Relaxed structures: Mn2N

In Mn2N, the spins of the Mn atoms were started parallel, alternating in sign from one plane of Mn to the next, or absent. The atoms, the lattice and the sizes of the moments relaxed in each state.

Mn2N (Pbcn), spins ferromagnetic, relaxed in PBEsol (Quantum ESPRESSO):
{"group": "Pbcn", "cell": {"a": 4.329, "b": 5.442, "c": 4.728}, "sites": [["Mn", "8d", 0.2494, 0.3784, 0.0835], ["N", "4c", 0, 0.3664, 0.75]]}

Mn2N (Pbcn), spins ferromagnetic, relaxed in optPBE-vdW (VASP):
{"group": "Pbcn", "cell": {"a": 4.383, "b": 5.568, "c": 4.825}, "sites": [["Mn", "8d", 0.2488, 0.1209, 0.5832], ["N", "4c", 0, 0.3667, 0.75]]}

Mn2N (Pbcn), spins ferromagnetic, relaxed in r2SCAN (VASP) (doubtful):
{"group": "Pbcn", "cell": {"a": 4.39, "b": 5.626, "c": 4.872}, "sites": [["Mn", "8d", 0.2454, 0.1232, 0.5821], ["N", "4c", 0, 0.372, 0.75]]}

Mn2N (started in Pbcn), spins alternating (100) planes, relaxed in PBEsol (Quantum ESPRESSO):
{"group": "Pca2_1", "cell": {"a": 5.217, "b": 4.453, "c": 4.557}, "sites": [["Mn", "4a", 0.1376, 0.009, 0.0796], ["Mn", "4a", 0.1376, 0.491, 0.4204], ["N", "4a", 0.1119, 0.7501, 0.75]]}

Mn2N (started in Pbcn), spins alternating (100) planes, relaxed in optPBE-vdW (VASP):
{"group": "Pca2_1", "cell": {"a": 5.295, "b": 4.523, "c": 4.624}, "sites": [["Mn", "4a", 0.1394, 0.0105, 0.0791], ["Mn", "4a", 0.1394, 0.4894, 0.4209], ["N", "4a", 0.111, 0.7502, 0.75]]}

Mn2N (Pbcn), no spin, relaxed in PBEsol (Quantum ESPRESSO):
{"group": "Pbcn", "cell": {"a": 4.453, "b": 5.218, "c": 4.557}, "sites": [["Mn", "8d", 0.241, 0.1123, 0.5796], ["N", "4c", 0, 0.3618, 0.75]]}

Mn2N (Pbcn), no spin, relaxed in optPBE-vdW (VASP):
{"group": "Pbcn", "cell": {"a": 4.524, "b": 5.293, "c": 4.625}, "sites": [["Mn", "8d", 0.2393, 0.1103, 0.5789], ["N", "4c", 0, 0.3609, 0.75]]}

Mn2N (Pbcn), no spin, relaxed in r2SCAN (VASP):
{"group": "Pbcn", "cell": {"a": 4.478, "b": 5.242, "c": 4.577}, "sites": [["Mn", "8d", 0.2386, 0.1099, 0.5791], ["N", "4c", 0, 0.3617, 0.75]]}
